Hf3TiS8 (P-4m2)

Hf3TiS8 was built from Hf3TiO8 (P-4m2; itself made from HfO2 by substitution) by replacing O by S.

Quantum ESPRESSO relaxed the cell in PBE, with SPMS 1.0 norm-conserving PBE pseudopotentials, cutoffs of 80 Ry for the orbitals and 320 Ry for the density, and Gaussian smearing of 0.02 eV. That geometry also served for the hybrid HSEsol (VASP). A copy was also relaxed with the machine-learned potential MACE-MPA-0+D3(BJ).

Computing times, on virtual CPUs of a shared server
Method | k-points | One run
PBE (Quantum ESPRESSO) | 6×6×2 | 2.4 min on 8 CPUs
HSEsol (VASP) | 3×3×1 | not given
MACE-MPA-0+D3(BJ) | n/a | under 1 s on 1 CPU
One run is the wall time to compute the 12-atom cell from scratch, at fixed geometry with those k-points, plus any analysis of its bands, orbitals and charges, which differs between methods.

A machine-learned potential finds that this structure, once disturbed, distorts and gains at least 132 meV per atom. The formation energy's elemental references include the S8 molecule.

Method | Band gap (eV) | Formation energy (eV/atom) | Volume per atom (Å³)
PBE | 0.38 | −1.213 | 20.01
HSEsol | 1.17 | n/a | n/a
MACE-MPA-0+D3(BJ) | n/a | −1.366 | 19.32

In PBE the gap is direct; the valence edge is mainly S p; the conduction edge is mainly Ti d.

At 0 K, MACE-MPA-0+D3(BJ) finds it unstable, with imaginary vibration at the zone centre (down to 31i cm⁻¹).

data_Hf3TiS8
_symmetry_space_group_name_H-M 'P-4m2'
_symmetry_Int_Tables_number 115
_cell_length_a 4.344
_cell_length_b 4.344
_cell_length_c 12.725
_cell_angle_alpha 90
_cell_angle_beta 90
_cell_angle_gamma 90
loop_
_atom_site_label
_atom_site_fract_x
_atom_site_fract_y
_atom_site_fract_z
S1 0 0.5 0.3536
S2 0.5 0 0.4081
S3 0.5 0 0.1533
S4 0 0.5 0.1004
Ti1 0 0 0.5
Hf1 0.5 0.5 0.2537
Hf2 0 0 0

Hf has 8 S at 2.52 to 2.93 Å; Ti has 8 S at 2.47 to 2.86 Å.